Trigonal Cd3Mg2ZnS4Se2 from first principles

This crystal was modelled from Cd3Zn3S4Se2 (P3m1; itself made from ZnS by substitution) by replacing 66.7% of the Zn by Mg in an ordered pattern.

How was it computed?
The geometry is from PBE (our DFT code, 420 eV cutoff) under symmetry constraints. Single-point runs followed with the hybrid HSE06 (VASP). Values from the machine-learned potential SevenNet-0 follow a separate relaxation.

Computing times, on virtual CPUs of a shared Intel Xeon (Granite Rapids) server
Method | k-points | One run
PBE (our DFT code) | 7×7×1 | 1.7 min on 1 CPU
HSE06 (VASP) | 4×4×1 | not given
SevenNet-0 | n/a | under 1 s on 1 CPU
One run is the wall time to compute the 12-atom cell from scratch, at fixed geometry with those k-points, plus any analysis of its bands, orbitals and charges, which differs between methods.

The formation energy's elemental references include the S8 molecule.

What does the calculation predict?
Property | Method and value
Band gap (eV) | PBE gives 1.48, HSE06 gives 2.51
Formation energy (eV/atom) | PBE gives −0.893, SevenNet-0 gives −0.880
Volume per atom (Å³) | PBE gives 25.27, SevenNet-0 gives 25.40
Bulk modulus (GPa) | SevenNet-0 gives 51
Harmonic-mean electron mass (m_e) | PBE gives 0.152
Harmonic-mean hole mass (m_e) | PBE gives 0.42

In PBE the gap is direct; the valence edge is mainly Se p and S p; the conduction edge is mainly Cd s and S s.

What is known of its stability?
At 0 K, SevenNet-0 finds no imaginary vibration in a supercell of 48 atoms.

Where are the atoms?
The crystal is trigonal (P3m1). Its primitive cell in fractional coordinates:
a, b, c = 4.154, 4.154, 20.293 Å; α, β, γ = 90°, 90°, 120°
S 0.6667 0.3333 0.457
S 0.3333 0.6667 0.6266
S 0.6667 0.3333 0.7835
S 0.3333 0.6667 0.9534
Mg 0.3333 0.6667 0.1729
Mg 0.6667 0.3333 0.6619
Zn 0.6667 0.3333 0.3406
Se 0.6667 0.3333 0.1287
Se 0.3333 0.6667 0.3016
Cd 0.6667 0.3333 0.9968
Cd 0.3333 0.6667 0.5001
Cd 0.3333 0.6667 0.8269